Relaxed structures: Cu3Sn

In Cu3Sn, one Cu atom in 18 was replaced by Hf or Ta. All runs used one cell of 24 atoms, in which the atoms and the lattice relaxed.

Cu3Sn (P63/mmc), relaxed in MS-PBEl (VASP):
{"group": "P6_3/mmc", "cell": {"a": 5.492, "c": 4.275}, "sites": [["Cu", "6h", 0.1558, 0.3116, 0.75], ["Sn", "2c", "1/3", "2/3", 0.25]]}

Hf substituting for Cu in Cu3Sn (P63/mmc), 1 in 18, relaxed in r2SCAN (our DFT code):
24
Lattice="5.595 0 -4.3257 2.8007 -4.8234 4.3299 -2.8007 -4.8234 -4.3299" pbc="T T T"
Cu 1.541 -5.55 -5.399
Cu 4.05 -5.55 -5.419
Cu 2.796 -3.269 -5.409
Sn 5.501 -6.417 -3.271
Cu 2.761 -6.289 -3.26
Cu -1.434 -4.054 -3.251
Cu 4.378 -8.906 -3.245
Sn -0.002 -6.448 -3.246
Cu 1.43 -4.054 -3.242
Cu 4.015 -4.083 -3.243
Sn 2.891 -1.593 -3.217
Cu 5.631 -1.465 -3.229
Sn 2.854 -8.103 -1.209
Cu 0.061 -8.231 -1.11
Cu 1.418 -5.62 -1.148
Cu 4.108 -5.518 -1.139
Cu 2.737 -3.408 -1.053
Sn 5.597 -3.18 -1.079
Cu 7.086 -5.518 -1.019
Sn -0.057 -3.28 -0.954
Cu 1.38 -0.797 -1.015
Hf 2.799 -6.372 1.084
Cu 1.444 -4.028 1.104
Cu 4.154 -4.028 1.063

Hf substituting for Cu in Cu3Sn (P63/mmc), 1 in 18, relaxed in PBEsol (our DFT code):
24
Lattice="5.5631 0 -4.3056 2.7841 -4.7957 4.3089 -2.7841 -4.7957 -4.3089" pbc="T T T"
Cu 1.529 -5.524 -5.374
Cu 4.032 -5.524 -5.394
Cu 2.78 -3.251 -5.384
Sn 5.469 -6.374 -3.251
Cu 4.355 -8.853 -3.233
Sn -0.001 -6.411 -3.231
Cu 2.745 -6.257 -3.244
Cu 3.989 -4.057 -3.225
Cu -1.42 -4.034 -3.234
Cu 1.418 -4.034 -3.228
Sn 2.875 -1.578 -3.208
Cu 5.599 -1.461 -3.215
Sn 2.836 -8.059 -1.211
Cu 0.065 -8.161 -1.096
Cu 1.413 -5.587 -1.138
Cu 4.074 -5.484 -1.13
Cu 2.717 -3.366 -1.057
Sn 5.564 -3.167 -1.075
Cu 7.055 -5.484 -1.02
Cu 1.369 -0.792 -1.015
Sn -0.055 -3.264 -0.942
Hf 2.783 -6.351 1.078
Cu 1.447 -4.012 1.101
Cu 4.119 -4.012 1.055

Hf substituting for Cu in Cu3Sn (P63/mmc), 1 in 18, relaxed in r2SCAN+SOC (our DFT code):
24
Lattice="5.5923 0 -4.324 2.8004 -4.823 4.3295 -2.8004 -4.823 -4.3295" pbc="T T T"
Cu 1.54 -5.549 -5.398
Cu 4.048 -5.549 -5.418
Cu 2.794 -3.266 -5.408
Sn 5.499 -6.416 -3.272
Cu 2.759 -6.288 -3.259
Cu -1.432 -4.055 -3.251
Cu 4.376 -8.905 -3.244
Sn -0.002 -6.448 -3.246
Cu 1.428 -4.055 -3.241
Cu 4.013 -4.082 -3.242
Sn 2.889 -1.593 -3.214
Cu 5.629 -1.465 -3.227
Sn 2.852 -8.103 -1.208
Cu 0.06 -8.23 -1.11
Cu 1.419 -5.619 -1.147
Cu 4.107 -5.519 -1.138
Cu 2.736 -3.407 -1.052
Sn 5.594 -3.179 -1.078
Cu 7.082 -5.519 -1.018
Sn -0.056 -3.28 -0.954
Cu 1.377 -0.796 -1.015
Hf 2.798 -6.373 1.084
Cu 1.445 -4.03 1.104
Cu 4.152 -4.03 1.063

Hf substituting for Cu in Cu3Sn (P63/mmc), 1 in 18, relaxed in HSE06 (our DFT code):
24
Lattice="5.6257 0 -4.3855 2.8166 -4.8559 4.3903 -2.8166 -4.8559 -4.3903" pbc="T T T"
Cu 1.532 -5.606 -5.475
Cu 4.09 -5.606 -5.494
Cu 2.811 -3.275 -5.484
Cu 4.355 -8.947 -3.287
Sn -0.002 -6.494 -3.292
Sn 5.546 -6.454 -3.315
Cu 2.797 -6.352 -3.302
Cu -1.446 -4.087 -3.298
Cu 1.442 -4.087 -3.285
Cu 4.084 -4.091 -3.291
Sn 2.892 -1.598 -3.264
Cu 5.642 -1.496 -3.277
Sn 2.872 -8.152 -1.202
Cu 1.416 -5.674 -1.167
Cu 4.149 -5.559 -1.157
Cu 0.056 -8.266 -1.131
Cu 2.757 -3.41 -1.062
Sn 5.628 -3.195 -1.094
Cu 7.106 -5.559 -1.031
Sn -0.059 -3.296 -0.991
Cu 1.396 -0.818 -1.026
Hf 2.815 -6.422 1.099
Cu 1.425 -4.049 1.108
Cu 4.204 -4.049 1.089

Ta substituting for Cu in Cu3Sn (P63/mmc), 1 in 18, relaxed in r2SCAN (our DFT code):
24
Lattice="5.5703 0 -4.3073 2.7766 -4.8335 4.2963 -2.7766 -4.8335 -4.2963" pbc="T T T"
Cu 1.493 -5.627 -5.387
Cu 4.085 -5.627 -5.37
Cu 2.789 -3.435 -5.379
Sn 2.834 -1.599 -3.287
Cu 4.311 -8.919 -3.234
Sn 0.004 -6.433 -3.225
Sn 5.521 -6.433 -3.174
Cu 2.758 -6.289 -3.249
Cu -1.441 -4.068 -3.237
Cu 1.45 -4.068 -3.213
Cu 4.044 -4.086 -3.227
Cu 5.597 -1.455 -3.212
Sn 2.837 -8.104 -1.181
Cu 0.054 -8.142 -1.08
Cu 1.422 -5.616 -1.107
Cu 3.993 -5.477 -1.114
Cu 7.14 -5.477 -1.05
Cu 2.731 -3.308 -1.074
Sn 5.566 -3.207 -1.082
Sn -0.052 -3.27 -0.973
Cu 1.364 -0.782 -1.047
Ta 2.781 -6.451 1.071
Cu 1.489 -4.066 1.064
Cu 4.073 -4.066 1.079

Ta substituting for Cu in Cu3Sn (P63/mmc), 1 in 18, relaxed in PBEsol (our DFT code):
24
Lattice="5.5465 0 -4.2898 2.7633 -4.7997 4.277 -2.7633 -4.7997 -4.277" pbc="T T T"
Cu 1.49 -5.586 -5.363
Cu 2.778 -3.397 -5.356
Cu 4.067 -5.586 -5.348
Sn 2.826 -1.586 -3.274
Cu 4.296 -8.857 -3.222
Sn 0.005 -6.388 -3.211
Sn 5.494 -6.385 -3.161
Cu 2.745 -6.253 -3.233
Cu 4.023 -4.058 -3.212
Cu -1.431 -4.037 -3.222
Cu 1.441 -4.037 -3.2
Cu 5.575 -1.453 -3.202
Sn 2.824 -8.05 -1.178
Cu 0.054 -8.079 -1.072
Cu 1.414 -5.579 -1.1
Cu 3.977 -5.445 -1.107
Cu 7.106 -5.445 -1.05
Cu 2.719 -3.28 -1.073
Sn 5.542 -3.19 -1.079
Sn -0.051 -3.25 -0.966
Cu 1.359 -0.779 -1.045
Ta 2.768 -6.402 1.066
Cu 1.481 -4.035 1.06
Cu 4.056 -4.035 1.072

Ta substituting for Cu in Cu3Sn (P63/mmc), 1 in 18, relaxed in r2SCAN+SOC (our DFT code):
24
Lattice="5.5691 0 -4.307 2.776 -4.8323 4.2961 -2.776 -4.8323 -4.2961" pbc="T T T"
Cu 1.493 -5.625 -5.387
Cu 4.085 -5.625 -5.37
Cu 2.789 -3.433 -5.378
Sn 2.833 -1.599 -3.286
Cu 4.309 -8.917 -3.234
Sn 0.004 -6.431 -3.225
Sn 5.52 -6.432 -3.175
Cu 2.758 -6.288 -3.248
Cu -1.441 -4.067 -3.237
Cu 1.45 -4.067 -3.213
Cu 4.045 -4.084 -3.226
Cu 5.596 -1.456 -3.212
Sn 2.836 -8.102 -1.18
Cu 0.053 -8.14 -1.081
Cu 1.422 -5.614 -1.107
Cu 3.994 -5.476 -1.114
Cu 7.136 -5.476 -1.05
Cu 2.732 -3.307 -1.073
Sn 5.565 -3.206 -1.082
Sn -0.051 -3.269 -0.974
Cu 1.363 -0.781 -1.046
Ta 2.78 -6.449 1.071
Cu 1.488 -4.065 1.064
Cu 4.073 -4.065 1.079

Ta substituting for Cu in Cu3Sn (P63/mmc), 1 in 18, relaxed in HSE06 (our DFT code):
24
Lattice="5.5905 0 -4.3611 2.7907 -4.8674 4.3552 -2.7907 -4.8674 -4.3552" pbc="T T T"
Cu 1.493 -5.652 -5.454
Cu 4.102 -5.652 -5.443
Cu 2.798 -3.383 -5.448
Cu 4.278 -8.961 -3.27
Sn 0.002 -6.479 -3.268
Cu 2.787 -6.355 -3.291
Cu -1.457 -4.104 -3.284
Cu 1.461 -4.104 -3.252
Cu 4.107 -4.093 -3.272
Sn 2.824 -1.605 -3.304
Cu 5.598 -1.488 -3.251
Sn 5.562 -6.472 -3.238
Sn 2.844 -8.153 -1.166
Cu 0.041 -8.209 -1.109
Cu 1.432 -5.676 -1.129
Cu 4.057 -5.539 -1.129
Cu 7.119 -5.539 -1.057
Cu 2.754 -3.342 -1.071
Sn 5.588 -3.216 -1.093
Cu 1.364 -0.809 -1.052
Sn -0.049 -3.285 -1.015
Ta 2.793 -6.515 1.087
Cu 1.474 -4.094 1.07
Cu 4.112 -4.094 1.104
